Relaxed structures: Sr2RuAgO6

In Sr2RuAgO6, one Sr atom in 8 (6-fold site) was replaced by Cs, Ba or Eu. All runs used one cell of 40 atoms, in which the atoms and the lattice relaxed.

Sr2RuAgO6 (R3), spin-polarized, relaxed in PBEsol:
{"group": "R3", "cell": {"a": 5.786, "c": 13.551}, "sites": [["Ag", "3a", 0, 0, 0.9993], ["O", "9b", 0.0213, 0.4407, 0.225], ["O", "9b", 0.1044, 0.7229, 0.0654], ["Ru", "3a", 0, 0, 0.4888], ["Sr", "3a", 0, 0, 0.2475], ["Sr", "3a", 0, 0, 0.7466]]}

Sr2RuAgO6 (R3), spin-polarized, relaxed in r2SCAN:
{"group": "R3", "cell": {"a": 5.794, "c": 13.635}, "sites": [["Ag", "3a", 0, 0, 0.9963], ["O", "9b", 0.0194, 0.4425, 0.2264], ["O", "9b", 0.1071, 0.7311, 0.0661], ["Ru", "3a", 0, 0, 0.49], ["Sr", "3a", 0, 0, 0.2458], ["Sr", "3a", 0, 0, 0.744]]}

Sr2RuAgO6 (R3), spin-polarized, relaxed in HISS:
{"group": "R3", "cell": {"a": 5.715, "c": 13.648}, "sites": [["Ag", "3a", 0, 0, 0.9951], ["O", "9b", 0.0193, 0.4446, 0.2271], ["O", "9b", 0.1074, 0.7408, 0.0657], ["Ru", "3a", 0, 0, 0.4913], ["Sr", "3a", 0, 0, 0.2457], ["Sr", "3a", 0, 0, 0.7431]]}

Sr2RuAgO6 (R3), spin-polarized, relaxed in HSE06:
{"group": "R3", "cell": {"a": 5.766, "c": 13.759}, "sites": [["Ag", "3a", 0, 0, 0.9973], ["O", "9b", 0.0206, 0.4428, 0.2254], ["O", "9b", 0.1059, 0.7323, 0.0652], ["Ru", "3a", 0, 0, 0.4909], ["Sr", "3a", 0, 0, 0.2477], ["Sr", "3a", 0, 0, 0.7458]]}

Cs substituting for Sr (6-fold site) in Sr2RuAgO6 (R3), 1 in 8, spin-polarized, relaxed in PBEsol:
{"group": "R3", "cell": {"a": 11.538, "c": 13.89}, "sites": [["Ag", "3a", 0, 0, 0.0055], ["Ag", "9b", 0.169, 0.8309, 0.3344], ["Cs", "3a", 0, 0, 0.762], ["O", "9b", 0.0103, 0.7611, 0.7803], ["O", "9b", 0.0177, 0.2884, 0.7751], ["O", "9b", 0.0445, 0.8904, 0.4307], ["O", "9b", 0.0529, 0.1905, 0.9333], ["O", "9b", 0.0533, 0.6937, 0.9416], ["O", "9b", 0.1362, 0.4446, 0.9365], ["O", "9b", 0.1529, 0.0377, 0.5828], ["O", "9b", 0.1678, 0.1152, 0.1189], ["Ru", "3a", 0, 0, 0.5047], ["Ru", "9b", 0.1669, 0.8291, 0.8484], ["Sr", "3a", 0, 0, 0.2634], ["Sr", "9b", 0.0019, 0.5001, 0.2483], ["Sr", "9b", 0.1659, 0.8325, 0.0863]]}

Cs substituting for Sr (6-fold site) in Sr2RuAgO6 (R3), 1 in 8, spin-polarized, relaxed in r2SCAN:
{"group": "R3", "cell": {"a": 11.607, "c": 13.961}, "sites": [["Ag", "3a", 0, 0, 0.0036], ["Ag", "9b", 0.1657, 0.3336, 0.337], ["Cs", "3a", 0, 0, 0.7608], ["O", "9b", 0.0107, 0.7604, 0.7855], ["O", "9b", 0.0205, 0.2916, 0.7683], ["O", "9b", 0.0494, 0.8924, 0.4303], ["O", "9b", 0.0495, 0.6868, 0.9426], ["O", "9b", 0.0529, 0.1921, 0.9303], ["O", "9b", 0.1392, 0.4407, 0.9365], ["O", "9b", 0.1601, 0.0487, 0.5816], ["O", "9b", 0.1696, 0.1133, 0.1176], ["Ru", "3a", 0, 0, 0.5038], ["Ru", "9b", 0.168, 0.3362, 0.8469], ["Sr", "3a", 0, 0, 0.2625], ["Sr", "9b", 0.0089, 0.5023, 0.2527], ["Sr", "9b", 0.1624, 0.8276, 0.0889]]}

Ba substituting for Sr (6-fold site) in Sr2RuAgO6 (R3), 1 in 8, spin-polarized, relaxed in PBEsol:
{"group": "R3", "cell": {"a": 11.576, "c": 13.681}, "sites": [["Ag", "3a", 0, 0, 0.0043], ["Ag", "9b", 0.0009, 0.5017, 0.9993], ["Ba", "3a", 0, 0, 0.7605], ["O", "9b", 0.0096, 0.7778, 0.7763], ["O", "9b", 0.0148, 0.2884, 0.7731], ["O", "9b", 0.0424, 0.8868, 0.4388], ["O", "9b", 0.0498, 0.188, 0.9318], ["O", "9b", 0.053, 0.6946, 0.9381], ["O", "9b", 0.137, 0.446, 0.9351], ["O", "9b", 0.1456, 0.0325, 0.5964], ["O", "9b", 0.1723, 0.121, 0.1137], ["Ru", "3a", 0, 0, 0.5087], ["Ru", "9b", 0.1668, 0.8312, 0.8458], ["Sr", "3a", 0, 0, 0.2572], ["Sr", "9b", 0.0015, 0.4995, 0.7517], ["Sr", "9b", 0.0027, 0.5009, 0.2513]]}

Ba substituting for Sr (6-fold site) in Sr2RuAgO6 (R3), 1 in 8, spin-polarized, relaxed in r2SCAN:
{"group": "R3", "cell": {"a": 11.603, "c": 13.773}, "sites": [["Ag", "3a", 0, 0, 0.0059], ["Ag", "9b", 0.0019, 0.5022, 0.0021], ["Ba", "3a", 0, 0, 0.7609], ["O", "9b", 0.0089, 0.7758, 0.7762], ["O", "9b", 0.0141, 0.2863, 0.7722], ["O", "9b", 0.0459, 0.8887, 0.4375], ["O", "9b", 0.051, 0.1866, 0.9324], ["O", "9b", 0.0546, 0.6924, 0.9375], ["O", "9b", 0.1345, 0.4454, 0.934], ["O", "9b", 0.1495, 0.0383, 0.595], ["O", "9b", 0.1722, 0.1198, 0.1118], ["Ru", "3a", 0, 0, 0.507], ["Ru", "9b", 0.1674, 0.8317, 0.8447], ["Sr", "3a", 0, 0, 0.2576], ["Sr", "9b", 0, 0.4993, 0.7536], ["Sr", "9b", 0.0036, 0.5015, 0.2544]]}

Ba substituting for Sr (6-fold site) in Sr2RuAgO6 (R3), 1 in 8, spin-polarized, relaxed in HSE06:
{"group": "R3", "cell": {"a": 11.546, "c": 13.914}, "sites": [["Ag", "3a", 0, 0, 0.0049], ["Ag", "9b", 0.0012, 0.5019, 0.0009], ["Ba", "3a", 0, 0, 0.7583], ["O", "9b", 0.0081, 0.7765, 0.7781], ["O", "9b", 0.0148, 0.2867, 0.7742], ["O", "9b", 0.0462, 0.8893, 0.4379], ["O", "9b", 0.0507, 0.1851, 0.9342], ["O", "9b", 0.0546, 0.6916, 0.9384], ["O", "9b", 0.1337, 0.4458, 0.935], ["O", "9b", 0.151, 0.0383, 0.5954], ["O", "9b", 0.1729, 0.1213, 0.1126], ["Ru", "3a", 0, 0, 0.5061], ["Ru", "9b", 0.1668, 0.8308, 0.8434], ["Sr", "3a", 0, 0, 0.2568], ["Sr", "9b", 0.003, 0.5008, 0.2511], ["Sr", "9b", 0.1657, 0.3342, 0.0852]]}

Eu substituting for Sr (6-fold site) in Sr2RuAgO6 (R3), 1 in 8, spin-polarized, relaxed in PBEsol:
{"group": "R3", "cell": {"a": 11.587, "c": 13.509}, "sites": [["Ag", "3a", 0, 0, 0.9958], ["Ag", "9b", 0.0026, 0.501, 0.003], ["Eu", "3a", 0, 0, 0.7402], ["O", "9b", 0.0065, 0.2916, 0.778], ["O", "9b", 0.0147, 0.8074, 0.7737], ["O", "9b", 0.0429, 0.8851, 0.4447], ["O", "9b", 0.0493, 0.6877, 0.9299], ["O", "9b", 0.0542, 0.1948, 0.9385], ["O", "9b", 0.1414, 0.0294, 0.6051], ["O", "9b", 0.1423, 0.4511, 0.9341], ["O", "9b", 0.1842, 0.1279, 0.1033], ["Ru", "3a", 0, 0, 0.5096], ["Ru", "9b", 0.0018, 0.4991, 0.512], ["Sr", "3a", 0, 0, 0.2437], ["Sr", "9b", 0.1656, 0.8318, 0.0869], ["Sr", "9b", 0.166, 0.3337, 0.5895]]}

Eu substituting for Sr (6-fold site) in Sr2RuAgO6 (R3), 1 in 8, spin-polarized, relaxed in r2SCAN:
{"group": "R3", "cell": {"a": 11.601, "c": 13.597}, "sites": [["Ag", "3a", 0, 0, 0.0012], ["Ag", "9b", 0.0014, 0.5012, 0.0056], ["Eu", "3a", 0, 0, 0.7406], ["O", "9b", 0.0065, 0.2878, 0.7754], ["O", "9b", 0.012, 0.8034, 0.772], ["O", "9b", 0.043, 0.8852, 0.4428], ["O", "9b", 0.0501, 0.685, 0.9297], ["O", "9b", 0.0559, 0.1913, 0.9373], ["O", "9b", 0.1361, 0.4483, 0.9336], ["O", "9b", 0.1429, 0.0315, 0.6039], ["O", "9b", 0.1809, 0.1239, 0.1039], ["Ru", "3a", 0, 0, 0.5084], ["Ru", "9b", 0.0013, 0.4997, 0.511], ["Sr", "3a", 0, 0, 0.2506], ["Sr", "9b", 0.0013, 0.5002, 0.7555], ["Sr", "9b", 0.1662, 0.3346, 0.5909]]}
